Relaxed structures: Ti4TaMn

Films of Ti4TaMn with (010) faces were cut to different thicknesses. Each has the bulk's composition, and bare surfaces. Indices refer to the conventional cell of the ordered crystal (C2/m). On the hexagonal axes of the simpler crystal in which Mn and Ta aren't told apart, (010) is of the type {11-20}. The in-plane lattice was held at the bulk's, and all atoms relaxed.

Ti4TaMn (C2/m), relaxed in PBEsol (GPAW):
{"group": "C2/m", "cell": {"a": 9.302, "b": 4.426, "c": 5.41, "beta": 123.97}, "sites": [["Mn", "2c", 0, 0, 0.5], ["Ta", "2a", 0, 0, 0], ["Ti", "4i", 0.1484, 0.5, 0.8082], ["Ti", "4i", 0.2026, 0.5, 0.3455]]}

The (010) surface of Ti4TaMn (C2/m), 4.4 Å film, relaxed in r2SCAN (VASP):
12
Lattice="7.8286 -0.0181 0 -0.1676 5.4501 0 0 0 15.2126" pbc="T T F"
Ti 6.17 0.785 6.443
Ti 1.491 4.647 6.443
Ti 1.154 1.909 6.617
Ti 6.507 3.523 6.617
Mn 3.914 -0.009 6.842
Ta 3.831 2.716 6.77
Ta 0 0 8.443
Mn -0.084 2.725 8.371
Ti 2.676 0.807 8.596
Ti 4.985 4.625 8.596
Ti 5.489 1.913 8.77
Ti 2.172 3.519 8.77

The (010) surface of Ti4TaMn (C2/m), 4.4 Å film, relaxed in PBEsol (GPAW):
12
Lattice="7.7174 0.0026 0 -0.1509 5.4083 0 0 0 15.2126" pbc="T T F"
Ti 6.118 0.801 6.461
Ti 1.448 4.61 6.461
Ti 1.145 1.877 6.587
Ti 6.422 3.534 6.587
Ta 3.783 2.705 6.741
Mn 3.859 0.001 6.892
Mn -0.075 2.704 8.32
Ta 0 0 8.472
Ti 2.638 0.828 8.625
Ti 4.928 4.582 8.625
Ti 5.382 1.907 8.752
Ti 2.184 3.504 8.752

The (010) surface of Ti4TaMn (C2/m), 6.6 Å film, relaxed in r2SCAN (VASP):
18
Lattice="7.8286 -0.0181 0 -0.1676 5.4501 0 0 0 17.4251" pbc="T T F"
Ti 6.159 0.754 6.42
Ti 1.502 4.678 6.42
Ta 3.831 2.716 6.551
Mn 3.914 -0.009 6.707
Ti 1.091 1.901 6.701
Ti 6.571 3.531 6.701
Ta 0 0 8.713
Ti 2.71 0.833 8.713
Ti 5.276 1.914 8.713
Mn -0.084 2.725 8.713
Ti 2.385 3.518 8.713
Ti 4.951 4.599 8.713
Mn 3.914 -0.009 10.718
Ti 1.091 1.901 10.724
Ti 6.571 3.531 10.724
Ta 3.831 2.716 10.874
Ti 6.159 0.754 11.005
Ti 1.502 4.678 11.005

The (010) surface of Ti4TaMn (C2/m), 6.6 Å film, relaxed in PBEsol (GPAW):
18
Lattice="7.7174 0.0026 0 -0.1509 5.4083 0 0 0 17.4251" pbc="T T F"
Ti 6.105 0.755 6.452
Ti 1.461 4.656 6.452
Ta 3.783 2.705 6.552
Mn 3.859 0.001 6.734
Ti 1.092 1.902 6.704
Ti 6.475 3.509 6.704
Ta 0 0 8.713
Ti 2.654 0.851 8.713
Ti 5.185 1.893 8.713
Mn -0.075 2.704 8.713
Ti 2.381 3.518 8.713
Ti 4.912 4.56 8.713
Mn 3.859 0.001 10.691
Ti 1.092 1.902 10.721
Ti 6.475 3.509 10.721
Ta 3.783 2.705 10.873
Ti 6.105 0.755 10.973
Ti 1.461 4.656 10.973

The (010) surface of Ti4TaMn (C2/m), 8.9 Å film, relaxed in r2SCAN (VASP):
24
Lattice="7.8286 -0.0181 0 -0.1676 5.4501 0 0 0 19.6377" pbc="T T F"
Ti 6.118 0.775 6.373
Ti 1.543 4.657 6.373
Ta 3.831 2.716 6.618
Ti 1.114 1.887 6.663
Ti 6.547 3.544 6.663
Mn 3.914 -0.009 6.783
Ta 0 0 8.571
Mn -0.084 2.725 8.623
Ti 2.724 0.844 8.741
Ti 5.386 1.926 8.686
Ti 2.275 3.506 8.686
Ti 4.937 4.588 8.741
Ti 1.106 1.872 10.897
Ti 6.555 3.56 10.897
Mn 3.914 -0.009 11.014
Ti 6.274 0.772 10.952
Ti 1.387 4.66 10.952
Ta 3.831 2.716 11.067
Mn -0.084 2.725 12.854
Ta 0 0 13.019
Ti 2.717 0.828 12.975
Ti 4.944 4.603 12.975
Ti 5.541 1.923 13.265
Ti 2.12 3.509 13.265

The (010) surface of Ti4TaMn (C2/m), 8.9 Å film, relaxed in PBEsol (GPAW):
24
Lattice="7.7174 0.0026 0 -0.1509 5.4083 0 0 0 19.6377" pbc="T T F"
Ti 6.069 0.775 6.419
Ti 1.497 4.636 6.419
Ta 3.783 2.705 6.631
Ti 1.119 1.883 6.678
Ti 6.447 3.528 6.678
Mn 3.859 0.001 6.818
Ta 0 0 8.58
Mn -0.075 2.704 8.618
Ti 5.285 1.915 8.699
Ti 2.282 3.496 8.699
Ti 2.674 0.844 8.754
Ti 4.893 4.567 8.754
Ti 6.216 0.793 10.938
Ti 1.11 1.861 10.884
Ti 6.457 3.55 10.884
Ti 1.351 4.618 10.938
Mn 3.859 0.001 11.02
Ta 3.783 2.705 11.058
Mn -0.075 2.704 12.82
Ta 0 0 13.006
Ti 2.664 0.823 12.96
Ti 4.902 4.588 12.96
Ti 5.431 1.933 13.219
Ti 2.135 3.478 13.219
